Relaxed structures: SnSi7

The amount of Ga in SnSi7 was varied, by putting it in place of one Si atom (site 1 of 7) in cells of 32, 16 and 8 atoms. In each cell the atoms and the lattice relaxed.

SnSi7 (Cm), relaxed in PBEsol (GPAW):
{"group": "Cm", "cell": {"a": 13.062, "b": 3.937, "c": 6.829, "beta": 99.93}, "sites": [["Si", "2a", 0.0546, 0, 0.6643], ["Si", "2a", 0.0603, 0.5, 0.206], ["Si", "2a", 0.1247, 0, 0.3743], ["Si", "2a", 0.309, 0, 0.4371], ["Si", "2a", 0.3258, 0.5, 0.9419], ["Si", "2a", 0.3724, 0.5, 0.6185], ["Si", "2a", 0.3775, 0, 0.1323], ["Sn", "2a", 0.1257, 0.5, 0.8755]]}

Ga substituting for Si (site 1 of 7) in SnSi7 (Cm), 3.57% Ga, relaxed in PBEsol (GPAW) (doubtful):
32
Lattice="-6.5528 -5.8834 -0.0224 -5.3812 1.9575 -6.7676 7.7235 -1.9638 -6.7302" pbc="T T T"
Sn 0.546 -1.968 -12.675
Si 1.248 -0.015 -11.194
Si -2.983 -1.979 -10.957
Si -2.987 -5.887 -10.893
Si -2.38 -3.923 -9.696
Si 4.193 -1.956 -9.662
Si -2.377 -0.03 -9.716
Si -0.042 -3.914 -9.296
Si -0.05 -0.004 -9.264
Si 0.64 -5.865 -8.159
Si -5.913 -3.929 -8.149
Si 0.639 -1.967 -8.14
Si -3.63 -0.035 -7.687
Si -3.613 -3.927 -7.645
Si 2.942 -1.964 -7.619
Si -3.161 -5.888 -6.366
Ga -9.76 -3.926 -6.398
Si 3.388 -3.929 -6.363
Si -3.179 -1.962 -6.384
Sn -0.617 -5.899 -5.93
Sn -7.207 -3.919 -5.947
Sn -0.642 -1.953 -5.927
Si 0.067 -3.925 -4.479
Si -6.456 -1.974 -4.496
Si 0.087 0.009 -4.48
Si -4.146 -5.897 -4.187
Si -4.133 -1.937 -4.195
Si -3.55 -3.912 -2.984
Si -1.222 -3.935 -2.537
Si -1.19 0.004 -2.528
Si -0.541 -1.981 -1.407
Si -4.789 -3.889 -0.943

Ga substituting for Si (site 1 of 7) in SnSi7 (Cm), 7.14% Ga, relaxed in PBEsol (GPAW) (doubtful):
16
Lattice="6.579 1.9543 0.0231 -0.001 7.8205 0.0104 -1.1755 3.9193 6.7784" pbc="T T T"
Si 2.223 3.909 0.39
Ga 2.186 7.819 0.418
Sn 4.772 3.902 0.845
Sn 4.746 7.832 0.837
Si 5.5 5.876 2.313
Si 5.498 9.758 2.35
Si 1.248 3.914 2.592
Si 1.232 7.83 2.636
Si 1.851 5.879 3.843
Si 1.829 9.771 3.847
Si 4.202 5.869 4.26
Si 4.155 9.788 4.26
Si 4.875 7.84 5.392
Si 4.883 11.718 5.41
Si 0.592 5.896 5.87
Si 0.594 9.768 5.877

Ga substituting for Si (site 1 of 7) in SnSi7 (Cm), 14.3% Ga, relaxed in PBEsol (GPAW) (doubtful):
8
Lattice="0 -3.8597 0 -6.6182 1.9299 -0.0312 1.1713 0 -6.8902" pbc="T T T"
Ga -3.228 -1.93 -6.479
Sn -0.638 -1.93 -6.075
Si 0.104 0 -4.523
Si -4.193 -1.93 -4.25
Si -3.591 0 -3.015
Si -1.248 0 -2.601
Si -0.537 -1.93 -1.432
Si -4.855 0 -1.019
